Relaxed structures: InTe

The crystal structure of InTe was changed from R3m to C2/m or NiAs type. The composition was held, and the atoms and the lattice relaxed within each structure's symmetry.

InTe (C2/m), relaxed in PBE+D3(BJ) (VASP):
{"group": "C2/m", "cell": {"a": 12.389, "b": 4.454, "c": 4.712, "beta": 110.15}, "sites": [["In", "4i", 0.112, 0, 0.9776], ["Te", "4i", 0.15, 0.5, 0.6193]]}

InTe (P63/mmc), relaxed in PBE+D3(BJ) (VASP):
{"group": "P6_3/mmc", "cell": {"a": 4.263, "c": 7.601}, "sites": [["In", "2a", 0, 0, 0], ["Te", "2c", "1/3", "2/3", 0.25]]}
